CsV3SbO9 (Pmn21)

The starting structure is that of RbTi3NbO9 (Pmn21), with Ti replaced by V, Rb replaced by Cs, and Nb replaced by Sb.

Method
VASP relaxed the atoms and the lattice in PBE+U, with PBE PAW potentials (O, V_pv, Sb, Cs_sv), a 520 eV cutoff, Gaussian smearing of 0.05 eV, U = 3.25 eV on V d and 6×4×2 k-points along the computed cell's own vectors. r2SCAN was run once at that geometry, with no U, from the same starting spins. The spins are collinear and spin–orbit coupling is left out, so no moment has an orbital part. An atom's moment is the part within a sphere round it, so the atoms' moments needn't add up to the cell's. In a test, such moments on V to Ni lay typically 0.2 to 0.4 μB from measured ordered moments. In a test, a search of spin orders like the one below ended with antiparallel spins for three in four known antiferromagnets, and with parallel ones for seven in eight ferromagnets.

Computing times, on virtual CPUs of a shared Intel Xeon server
Method | k-points | Work | Runs | Total CPU time
PBE+U (VASP) | 6×4×2 | 1 cell of 28 atoms, relaxed | 5 | 11 h
r2SCAN (VASP) | 6×4×2 | 1 cell of 28 atoms, fixed geometry | 1 | 4.8 h
A total includes any relaxation, mostly from another method's geometry, and further runs for band edges, spin states, other properties or references, whose cells and meshes can differ.

The PBE+U formation energy is against the pure elements, each relaxed by the same method but with no U on V. It includes the fitted corrections of Wang et al. (2021) that the Materials Project uses: −0.687 eV for each O and −1.700 eV for each V. In a test on known compounds, such values lay typically 0.05 eV per atom from measured enthalpies, and over 0.18 in one case of ten. It doesn't show whether the crystal is stable against other compounds.

Structure
The crystal is orthorhombic, Pmn21 (No. 31), with a = 3.927 Å, b = 6.396 Å, c = 15.108 Å. These and the sites are of the conventional cell, and the computed one has 28 atoms.

Element | Site | Position | Spin moment in PBE+U (μB) | Spin moment in r2SCAN (μB)
O | 2a | 0, 0.6587, 0.9945 | −0.02 | −0.01
O | 2a | 0, 0.6465, 0.5064 | −0.02 | −0.02
O | 2a | 0, 0.0471, 0.4132 | −0.06 | −0.06
O | 2a | 0, 0.0675, 0.0853 | −0.10 | −0.12
O | 2a | 0, 0.8315, 0.2497 | 0.01 | 0.02
O | 2a | 0, 0.4431, 0.3557 | 0.02 | 0.02
O | 2a | 0, 0.4713, 0.1454 | −0.08 | −0.10
O | 2a | 0, 0.2435, 0.9059 | −0.02 | −0.01
O | 2a | 0, 0.2349, 0.5957 | −0.04 | −0.04
V | 2a | 0, 0.2876, 0.4688 | 1.06 | 1.06
V | 2a | 0, 0.3055, 0.0364 | 1.04 | 0.99
V | 2a | 0, 0.7405, 0.1238 | 1.10 | 1.11
Sb | 2a | 0, 0.7424, 0.3712 | 0.01 | 0.02
Cs | 2a | 0, 0.7945, 0.7478 | 0.00 | 0.00

Results
Net spin moment of the 28-atom cell: PBE+U gives 6.00 μB, r2SCAN gives 6.00 μB
Formation energy: PBE+U gives −2.287 eV/atom
Volume: PBE+U gives 13.55 Å³ per atom

In PBE+U the state given has parallel spins, and a gap at the computed k-points. Its spins started with sizes of 3 μB on V. The crystal was first relaxed from a start with parallel spins, and two other patterns of signs were then tried at that geometry. The first state is the one given. The nearest other had antiparallel spins that cancel, and lay within 1 meV per atom of V of it, above or below. So small a difference leaves the true order open. The relaxation kept the symmetry of the atoms and their starting spins. Any distortions of under 0.02 Å were then averaged out.